Crystal record: Ta3SnO8 (P2)

This crystal was modelled from V3SnO8 (P2) by replacing V by Ta.

VASP relaxed the cell in r2SCAN, with PBE PAW potentials (O, Sn_d, Ta_pv), a 520 eV cutoff, Gaussian smearing of 0.1 eV. That geometry also served for revTPSS (VASP). A copy was also relaxed with PBEsol (VASP) and the machine-learned potential PET-OMat-S.

Computing times, on virtual CPUs of a shared Intel Xeon server
Method | k-points | One run
r2SCAN (VASP) | 8×6×7 | 3.1 min on 8 CPUs
PBEsol (VASP) | 8×6×7 | 2.8 min on 4 CPUs
revTPSS (VASP) | 8×6×7 | 3.8 min on 6 CPUs
rMS-RPBEl (VASP) | 8×6×7 | 3.3 min on 6 CPUs
PET-OMat-S | n/a | under 1 s on 1 CPU
One run is the wall time to compute the 12-atom cell from scratch, at fixed geometry with those k-points, plus any analysis of its bands, orbitals and charges, which differs between methods.

Optical values are for the mean permittivity over polarisations, from direct transitions, broadened by 0.1 eV or more, and lack excitons, local fields and phonons. They have a k-mesh of their own (12×8×10), which can leave them a few per cent off. In tests on transparent crystals, the index at 589 nm was typically 11% too high in PBEsol and 6% too high in r2SCAN. In tests on known crystals, the index and extinction at 193 nm were typically 0.1 off, and at times 0.6. The density of states is a broadened average over interpolated bands, and can be 20% or more from the value at the Fermi level itself.

Monoclinic, P2 (No. 3), with a = 4.912 Å, b = 5.872 Å, c = 5.331 Å, β = 91.5°
O 2e (0.764, 0.314, 0.184), 2e (0.241, 0.058, 0.394), 2e (0.257, 0.536, 0.319), 2e (0.673, 0.761, 0.190)
Ta 1b (0, 0.328, 1/2), 1c (1/2, 0.494, 0), 1d (1/2, 0.834, 1/2)
Sn 1a (0, 0.971, 0)

Formation energy (eV/atom): r2SCAN gives −2.643, PBEsol gives −2.508
Volume per atom (Å³): r2SCAN gives 12.81, PBEsol gives 12.68, PET-OMat-S gives 13.04
Reflectance at 589 nm (%): r2SCAN gives 15.4, PBEsol gives 20.1, revTPSS gives 18.8
Refractive index at 589 nm: r2SCAN gives 2.27, PBEsol gives 2.55, revTPSS gives 2.49
Extinction coefficient at 193 nm: r2SCAN gives 1.66, PBEsol gives 1.63, revTPSS gives 1.63
Bulk modulus (GPa): PET-OMat-S gives 131
Density of states within 0.4 eV of E_F (states/eV per atom): r2SCAN gives 0.37, PBEsol gives 0.37, revTPSS gives 0.37

It has no band gap in r2SCAN, and the states at the Fermi level are mainly Ta d. In GPAW, PBEsol gives an extinction coefficient at 193 nm of 1.49 (while in VASP it gives 1.63).

At 0 K, PET-OMat-S finds no imaginary vibration in a supercell of 48 atoms.